Computed properties of K2La2SSe3 (P3m1)

K2La2SSe3 was modelled from Cs2La2SSe3 (P3m1) by replacing Cs by K.

We optimised the atoms and lattice with plane-wave r2SCAN in our DFT code, keeping the symmetry. We then ran G0W0@r2SCAN (VASP) on the result. For comparison we relaxed it with PBEsol (our DFT code).

Computing times, on virtual CPUs of a shared AMD EPYC server
Method | k-points | One run
r2SCAN (our DFT code) | 6×6×2 | 44 s on 1 CPU
PBEsol (our DFT code) | 6×6×2 | 18 s on 1 CPU
OFR2 (VASP) | 6×6×2 | not given
DD-r2SCANH (our DFT code) | 4×4×1 | 78 s on 1 CPU
HSE06 (VASP) | 4×4×1 | not given
G0W0@r2SCAN (VASP) | 5×5×1 | not given
evGW0@r2SCAN (VASP) | 4×4×1 | not given
One run is the wall time to compute the 8-atom cell from scratch, at fixed geometry with those k-points, plus any analysis of its bands, orbitals and charges, which differs between methods. One run of DD-r2SCANH (our DFT code) leaves out the run for its permittivity. Semilocal runs correct the energies, forces and stresses of HSE06 (VASP) for a coarse k-mesh, and a single run's time leaves them out.

The G0W0@r2SCAN gap is rough, as its basis and k-mesh aren't fully converged. The formation energy's elemental references include the S8 molecule.

Property | r2SCAN | G0W0@r2SCAN | PBEsol
Band gap (eV) | 2.68 | 3.57 | 2.22
Formation energy (eV/atom) | −2.123 | n/a | −1.820
Volume per atom (Å³) | 31.74 | n/a | 30.58
Mean static permittivity | 11.9 | n/a | 12.6
Bulk modulus (GPa) | n/a | n/a | 35

In r2SCAN the gap is indirect; the valence edge is mainly Se p; the conduction edge is mainly La d. The self-consistent evGW0@r2SCAN in the program VASP gives a band gap of 3.70 eV. PBEsol+D3 in the program GPAW has no result, as it didn't converge within the allowed steps. MS2 in the program GPAW has no result, as it didn't converge within the allowed steps.

At 0 K, r2SCAN finds no imaginary vibration at the zone centre.

Trigonal, P3m1 (No. 156), with a = 4.386 Å, c = 15.240 Å
S 1b (1/3, 2/3, 0.1406)
Se 1a (0, 0, 0.3469), 1a (0, 0, 0.6377), 1b (1/3, 2/3, 0.8545)
K 1a (0, 0, 0.9994), 1b (1/3, 2/3, 0.4916)
La 1c (2/3, 1/3, 0.2379), 1c (2/3, 1/3, 0.7458)